Orthorhombic Au2Ni2SnBi from first principles

Au2Ni2SnBi was built from Au2Cu2SnBi (I4mm; itself made from CuAuSn by substitution) by rearranging the Sn and Bi atoms into a pattern of space group Cmcm, then replacing Cu by Ni.

r2SCAN: meta-GGA DFT (VASP), gave the structure
PBEsol: plane-wave DFT (VASP), relaxed for itself
PET-OMat-S: machine-learned potential, relaxed for itself

Computing times, on virtual CPUs of a shared AMD EPYC server
Method | k-points | One run
r2SCAN (VASP) | 6×6×6 | 4.2 min on 16 CPUs
PBEsol (VASP) | 6×6×6 | 2.9 min on 6 CPUs
PET-OMat-S | n/a | under 1 s on 1 CPU
One run is the wall time to compute the 12-atom cell from scratch, at fixed geometry with those k-points, plus any analysis of its bands, orbitals and charges, which differs between methods.

The properties listed below are for a state with no moment on Ni. The density of states is a broadened average over interpolated bands, and can be 20% or more from the value at the Fermi level itself.

The crystal is orthorhombic (Cmcm). Its primitive cell in POSCAR format:
Au2Ni2SnBi
1.0
-4.2393 4.2393 0
-4.2186 -4.2186 0
2.1093 2.1093 6.1763
Ni Sn Bi Au
4 2 2 4
Direct
0.25 0.2478 0.9956
0.75 0.7478 0.9956
0.75 0.2478 0.9956
0.25 0.7478 0.9956
0 0.3568 0.7136
0.5 0.1388 0.2776
0.5 0.8531 0.7062
0 0.6425 0.2849
0.5 0.3645 0.7289
0 0.8755 0.751
0 0.1311 0.2622
0.5 0.6201 0.2402

Property | Method and value
Formation energy (eV/atom) | r2SCAN gives 0.005, PBEsol gives −0.064, PET-OMat-S gives −0.043
Volume per atom (Å³) | r2SCAN gives 18.41, PBEsol gives 17.96, PET-OMat-S gives 18.94
Bulk modulus (GPa) | PET-OMat-S gives 94
Density of states within 0.4 eV of E_F (states/eV per atom) | r2SCAN gives 0.67, PBEsol gives 0.70

It has no band gap in r2SCAN, and the states at the Fermi level are mainly Ni d.

At 0 K, PET-OMat-S finds it unstable, with imaginary vibration at the zone centre (down to 26i cm⁻¹).